Relaxed structures: Sr2Cu3Al6

The outermost plane of Cu on both faces of a (10-10) film of Sr2Cu3Al6 was replaced by Ni, Ag or Au. The film has 22 atoms in its cell. They relaxed, at the in-plane lattice that an earlier step gave it.

A (10-10) film of Sr2Cu3Al6, about 13 Å thick (on the ordered crystal's own axes), relaxed in PBEsol:
22
Lattice="4.1554 0 0 0 7.7185 0 0 0 24.5457" pbc="T T F"
Sr 0 0.046 6.672
Cu 2.078 5.256 6.708
Al 2.078 2.809 7.267
Al 0 4.556 7.511
Cu 2.078 1.009 8.942
Al 0 2.292 9.045
Al 2.078 6.199 8.956
Al 0 4.656 10.213
Al 2.078 2.693 10.91
Sr 0 7.685 11.242
Cu 2.078 5.249 11.351
Cu 2.078 1.39 13.194
Sr 0 3.826 13.304
Al 2.078 6.553 13.635
Al 0 0.797 14.333
Al 0 6.151 15.501
Al 2.078 2.34 15.589
Cu 2.078 4.869 15.604
Al 0 0.697 17.035
Al 2.078 6.669 17.278
Cu 2.078 1.397 17.838
Sr 0 3.905 17.874

A (10-10) film of Sr2Cu3Al6, about 13 Å thick (on the ordered crystal's own axes), with Ni for the outermost Cu, relaxed in PBEsol:
22
Lattice="4.1554 0 0 0 7.7185 0 0 0 24.2018" pbc="T T F"
Sr 0 0.025 6.497
Ni 2.078 5.25 6.627
Al 2.078 2.912 7.155
Al 0 4.617 7.359
Cu 2.078 1.001 8.737
Al 2.078 6.157 8.773
Al 0 2.278 8.869
Al 0 4.621 10.066
Al 2.078 2.68 10.746
Sr 0 7.662 11.042
Cu 2.078 5.248 11.202
Cu 2.078 1.388 13
Sr 0 3.803 13.16
Al 2.078 6.54 13.455
Al 0 0.761 14.136
Al 0 6.138 15.333
Al 2.078 2.298 15.429
Cu 2.078 4.86 15.465
Al 0 0.758 16.843
Al 2.078 6.771 17.047
Ni 2.078 1.391 17.574
Sr 0 3.884 17.705

A (10-10) film of Sr2Cu3Al6, about 13 Å thick (on the ordered crystal's own axes), with Ag for the outermost Cu, relaxed in PBEsol:
22
Lattice="4.1554 0 0 0 7.7185 0 0 0 24.2018" pbc="T T F"
Ag 2.078 5.315 6.235
Sr 0 0.142 6.434
Al 2.078 2.775 7.12
Al 0 4.546 7.376
Cu 2.078 0.984 8.782
Al 2.078 6.184 8.769
Al 0 2.278 8.892
Al 0 4.648 10.046
Al 2.078 2.677 10.745
Sr 0 7.669 11.071
Cu 2.078 5.233 11.177
Cu 2.078 1.374 13.025
Sr 0 3.81 13.131
Al 2.078 6.536 13.457
Al 0 0.789 14.156
Al 0 6.137 15.31
Al 2.078 2.325 15.433
Cu 2.078 4.843 15.42
Al 0 0.687 16.826
Al 2.078 6.635 17.082
Sr 0 4.001 17.768
Ag 2.078 1.456 17.967

A (10-10) film of Sr2Cu3Al6, about 13 Å thick (on the ordered crystal's own axes), with Au for the outermost Cu, relaxed in PBEsol:
22
Lattice="4.1554 0 0 0 7.7185 0 0 0 24.2018" pbc="T T F"
Sr 0 0.11 6.373
Au 2.078 5.387 6.396
Al 2.078 2.762 7.075
Al 0 4.502 7.344
Cu 2.078 0.991 8.779
Al 2.078 6.209 8.818
Al 0 2.264 8.864
Al 0 4.638 10.032
Al 2.078 2.681 10.728
Sr 0 7.675 11.076
Cu 2.078 5.233 11.186
Cu 2.078 1.374 13.016
Sr 0 3.816 13.126
Al 2.078 6.54 13.474
Al 0 0.779 14.169
Al 0 6.123 15.338
Al 2.078 2.35 15.384
Cu 2.078 4.85 15.423
Al 0 0.642 16.857
Al 2.078 6.621 17.126
Au 2.078 1.528 17.806
Sr 0 3.969 17.829
